V2Cr3Fe (R-3m)

V2Cr3Fe was modelled from Nb2Cr3Fe (R-3m) by replacing Nb by V.

How was it computed?
Structure relaxed by PBEsol in the program VASP. Relaxed separately: the machine-learned potential MACE-MPA-0 and r2SCAN (VASP).

Computing times, on virtual CPUs of a shared AMD EPYC server
Method | k-points | One run
PBEsol (VASP) | 10×10×10 | not given
r2SCAN (VASP) | 10×10×10 | not given
MACE-MPA-0 | n/a | under 1 s on 1 CPU
PBEsol+DMFT (w2dynamics) | 12×12×12 | 17 min on 8 CPUs
One run is the wall time to compute the 6-atom cell from scratch, at fixed geometry with those k-points, plus any analysis of its bands, orbitals and charges, which differs between methods. DMFT's k-points and times are for primitive cells, which can have fewer atoms, and one run covers its bands and all the iterations of its loop.

The properties listed below are for a state with no moment on Cr or Fe. The density of states is a broadened average over interpolated bands, and can be 20% or more from the value at the Fermi level itself.

Where are the atoms?
data_V2Cr3Fe
_symmetry_space_group_name_H-M 'R-3m'
_symmetry_Int_Tables_number 166
_cell_length_a 4.604
_cell_length_b 4.604
_cell_length_c 11.601
_cell_angle_alpha 90
_cell_angle_beta 90
_cell_angle_gamma 120
loop_
_atom_site_label
_atom_site_fract_x
_atom_site_fract_y
_atom_site_fract_z
Cr1 0 0.5 0.5
Fe1 0 0 0
V1 0 0 0.3724

What does the calculation predict?
Formation energy (eV/atom): PBEsol gives 0.018, MACE-MPA-0 gives 0.048, r2SCAN gives 0.258
Volume per atom (Å³): PBEsol gives 11.83, MACE-MPA-0 gives 12.24, r2SCAN gives 11.96
Bulk modulus (GPa): MACE-MPA-0 gives 189
Density of states at E_F (states/eV per atom): PBEsol gives 1.62, r2SCAN gives 1.47

It has no band gap in PBEsol, and the states at the Fermi level are mainly Cr d, V d and Fe d. Dynamical mean-field theory (PBEsol+DMFT in w2dynamics; U = 4.5 eV and J = 0.7 eV on Cr d; U = 6.6 eV and J = 0.82 eV on Fe d; U = 4.9 eV and J = 0.64 eV on V d) describes the paramagnet at 600 K. Such results depend on U and J. The paramagnet is a Fermi liquid. It has a mass enhancement of 1.4 and no large unscreened d moment.

What is known of its stability?
At 0 K, MACE-MPA-0 finds no imaginary vibration in a supercell of 48 atoms.